Relaxed structures: ScCuSe2

In ScCuSe2, one Cu atom in 9 was replaced by Ni, Cd or Pb. All runs used one cell of 36 atoms, in which the atoms and the lattice relaxed.

ScCuSe2 (P3m1), relaxed in r2SCAN:
{"group": "P3m1", "cell": {"a": 3.916, "c": 6.297}, "sites": [["Cu", "1a", 0, 0, 0.0015], ["Sc", "1c", "2/3", "1/3", 0.6068], ["Se", "1a", 0, 0, 0.3808], ["Se", "1b", "1/3", "2/3", 0.8661]]}

ScCuSe2 (P3m1), relaxed in r2SCAN+rVV10:
{"group": "P3m1", "cell": {"a": 3.9, "c": 6.266}, "sites": [["Cu", "1a", 0, 0, 0.0008], ["Sc", "1c", "2/3", "1/3", 0.6073], ["Se", "1a", 0, 0, 0.38], ["Se", "1b", "1/3", "2/3", 0.867]]}

Ni substituting for Cu in ScCuSe2 (P3m1), 1 in 9, relaxed in r2SCAN:
{"group": "R3m", "cell": {"a": 11.727, "c": 18.823}, "sites": [["Cu", "3a", 0, 0, 0.3341], ["Cu", "3a", 0, 0, 0.665], ["Cu", "18c", 0, 0.3337, 0.9992], ["Ni", "3a", 0, 0, 0.0109], ["Sc", "9b", 0.2176, 0.1088, 0.1287], ["Sc", "9b", 0.2196, 0.1098, 0.7999], ["Sc", "9b", 0.2213, 0.4426, 0.1303], ["Se", "3a", 0, 0, 0.2076], ["Se", "3a", 0, 0, 0.5387], ["Se", "3a", 0, 0, 0.8789], ["Se", "9b", 0.11, 0.555, 0.0445], ["Se", "9b", 0.1107, 0.2213, 0.0416], ["Se", "9b", 0.1108, 0.2217, 0.7111], ["Se", "18c", 0.0015, 0.3348, 0.8726]]}

Ni substituting for Cu in ScCuSe2 (P3m1), 1 in 9, relaxed in PBEsol:
{"group": "R3m", "cell": {"a": 11.623, "c": 18.529}, "sites": [["Cu", "3a", 0, 0, 0.336], ["Cu", "3a", 0, 0, 0.6666], ["Cu", "18c", 0.0001, 0.3337, 0.0009], ["Ni", "3a", 0, 0, 0.0109], ["Sc", "9b", 0.2174, 0.1087, 0.1278], ["Sc", "9b", 0.2195, 0.1097, 0.799], ["Sc", "9b", 0.221, 0.4421, 0.1294], ["Se", "3a", 0, 0, 0.2083], ["Se", "3a", 0, 0, 0.539], ["Se", "3a", 0, 0, 0.8795], ["Se", "9b", 0.1099, 0.555, 0.0435], ["Se", "9b", 0.1105, 0.221, 0.0405], ["Se", "9b", 0.1109, 0.2218, 0.7099], ["Se", "18c", 0.0016, 0.3347, 0.8731]]}

Cd substituting for Cu in ScCuSe2 (P3m1), 1 in 9, relaxed in r2SCAN:
{"group": "R3m", "cell": {"a": 11.77, "c": 19.227}, "sites": [["Cd", "3a", 0, 0, 0.9863], ["Cu", "3a", 0, 0, 0.3302], ["Cu", "3a", 0, 0, 0.6688], ["Cu", "18c", 0.0001, 0.3346, 0.9988], ["Sc", "9b", 0.2178, 0.4357, 0.4594], ["Sc", "9b", 0.218, 0.109, 0.4674], ["Sc", "9b", 0.2194, 0.4387, 0.8027], ["Se", "3a", 0, 0, 0.2062], ["Se", "3a", 0, 0, 0.5433], ["Se", "3a", 0, 0, 0.8578], ["Se", "9b", 0.1049, 0.5524, 0.7166], ["Se", "9b", 0.1085, 0.5543, 0.3777], ["Se", "9b", 0.1095, 0.219, 0.3776], ["Se", "18c", 0.0031, 0.3335, 0.5408]]}

Cd substituting for Cu in ScCuSe2 (P3m1), 1 in 9, relaxed in PBEsol:
{"group": "R3m", "cell": {"a": 11.668, "c": 18.925}, "sites": [["Cd", "3a", 0, 0, 0.9861], ["Cu", "3a", 0, 0, 0.3316], ["Cu", "3a", 0, 0, 0.6706], ["Cu", "18c", 0.0003, 0.3339, 0.0007], ["Sc", "9b", 0.2172, 0.1086, 0.4663], ["Sc", "9b", 0.2173, 0.4347, 0.4585], ["Sc", "9b", 0.2189, 0.4379, 0.8021], ["Se", "3a", 0, 0, 0.2064], ["Se", "3a", 0, 0, 0.5439], ["Se", "3a", 0, 0, 0.8566], ["Se", "9b", 0.1049, 0.5525, 0.7163], ["Se", "9b", 0.1088, 0.5544, 0.3766], ["Se", "9b", 0.1095, 0.219, 0.3758], ["Se", "18c", 0.0004, 0.3369, 0.208]]}

Pb substituting for Cu in ScCuSe2 (P3m1), 1 in 9, relaxed in r2SCAN:
{"group": "R3m", "cell": {"a": 11.79, "c": 19.535}, "sites": [["Cu", "3a", 0, 0, 0.3278], ["Cu", "3a", 0, 0, 0.671], ["Cu", "18c", 0.0006, 0.3314, 0.3308], ["Pb", "3a", 0, 0, 0.9826], ["Sc", "9b", 0.216, 0.108, 0.4716], ["Sc", "9b", 0.2169, 0.4337, 0.4555], ["Sc", "9b", 0.2188, 0.4376, 0.8039], ["Se", "3a", 0, 0, 0.2057], ["Se", "3a", 0, 0, 0.5468], ["Se", "3a", 0, 0, 0.8445], ["Se", "9b", 0.0943, 0.5472, 0.7227], ["Se", "9b", 0.1046, 0.5523, 0.3762], ["Se", "9b", 0.1082, 0.2164, 0.3784], ["Se", "18c", 0.0068, 0.3366, 0.541]]}

Pb substituting for Cu in ScCuSe2 (P3m1), 1 in 9, relaxed in PBEsol:
{"group": "R3m", "cell": {"a": 11.69, "c": 19.219}, "sites": [["Cu", "3a", 0, 0, 0.329], ["Cu", "3a", 0, 0, 0.6734], ["Cu", "18c", 0.0016, 0.3347, 0.9992], ["Pb", "3a", 0, 0, 0.9823], ["Sc", "9b", 0.2143, 0.1071, 0.4708], ["Sc", "9b", 0.2161, 0.4322, 0.455], ["Sc", "9b", 0.2183, 0.4366, 0.803], ["Se", "3a", 0, 0, 0.2055], ["Se", "3a", 0, 0, 0.548], ["Se", "3a", 0, 0, 0.8433], ["Se", "9b", 0.0937, 0.5469, 0.7223], ["Se", "9b", 0.1052, 0.5526, 0.3753], ["Se", "9b", 0.1082, 0.2164, 0.3764], ["Se", "18c", 0.0067, 0.336, 0.5415]]}

Pb substituting for Cu in ScCuSe2 (P3m1), 1 in 9, relaxed in r2SCAN+rVV10:
{"group": "R3m", "cell": {"a": 11.733, "c": 19.453}, "sites": [["Cu", "3a", 0, 0, 0.3278], ["Cu", "3a", 0, 0, 0.6714], ["Cu", "18c", 0.0002, 0.331, 0.331], ["Pb", "3a", 0, 0, 0.9821], ["Sc", "9b", 0.2157, 0.1079, 0.4717], ["Sc", "9b", 0.2168, 0.4335, 0.4552], ["Sc", "9b", 0.2188, 0.4376, 0.8037], ["Se", "3a", 0, 0, 0.2059], ["Se", "3a", 0, 0, 0.5474], ["Se", "3a", 0, 0, 0.8442], ["Se", "9b", 0.0945, 0.5472, 0.7227], ["Se", "9b", 0.1045, 0.5522, 0.3759], ["Se", "9b", 0.1081, 0.2162, 0.3781], ["Se", "18c", 0.007, 0.3368, 0.5413]]}
